MgCu2TiO4 (C2/m)

The starting structure is that of ScCuO2 (R-3m), with Sc replaced by equal parts of Mg and Ti in one ordered arrangement.

How was it computed?
Quantum ESPRESSO relaxed the cell in PBE, with GBRV 1.5 ultrasoft PBE pseudopotentials, cutoffs of 45 Ry for the orbitals and 360 Ry for the density, and Gaussian smearing of 0.02 eV. A copy was also relaxed with the machine-learned potential MACE-MPA-0.

Computing times, on virtual CPUs of a shared server
Method | k-points | One run
PBE (Quantum ESPRESSO) | 8×8×5 | 2.4 min on 8 CPUs
MACE-MPA-0 | n/a | under 1 s on 1 CPU
One run is the wall time to compute the 8-atom cell from scratch, at fixed geometry with those k-points, plus any analysis of its bands, orbitals and charges, which differs between methods.

Where are the atoms?
The crystal is monoclinic (C2/m). Its primitive cell in POSCAR format:
MgCu2TiO4
1.0
5.8028 -1.5294 0.0289
5.8028 1.5294 0.0289
-0.8803 0 5.2559
O Mg Ti Cu
4 1 1 2
Direct
0.0868 0.0868 0.2156
0.9132 0.9132 0.7844
0.5906 0.5906 0.6834
0.4094 0.4094 0.3166
0.5 0.5 0
0 0 0.5
0.7526 0.7526 0.7317
0.2474 0.2474 0.2683

What is known of its stability?
At 0 K, PBE in the program VASP finds no imaginary vibration at the zone centre, though MACE-MPA-0 finds it unstable, with imaginary vibration in a supercell of 64 atoms (down to 38i cm⁻¹).

What does the calculation predict?
Property | Method and value
Band gap (eV) | PBE gives 0.86
Formation energy (eV/atom) | PBE gives −1.979, MACE-MPA-0 gives −2.122
Volume per atom (Å³) | PBE gives 11.67, MACE-MPA-0 gives 11.67
Bulk modulus (GPa) | MACE-MPA-0 gives 132
Shear modulus (GPa) | MACE-MPA-0 gives 53
Highest TO phonon at Γ (cm⁻¹) | MACE-MPA-0 gives 699

In PBE the gap is nearly direct; the valence edge is mainly Cu d; the conduction edge is mainly Ti d. The force field rigid-ion Morse has no result, as it relaxes the parent to another structure.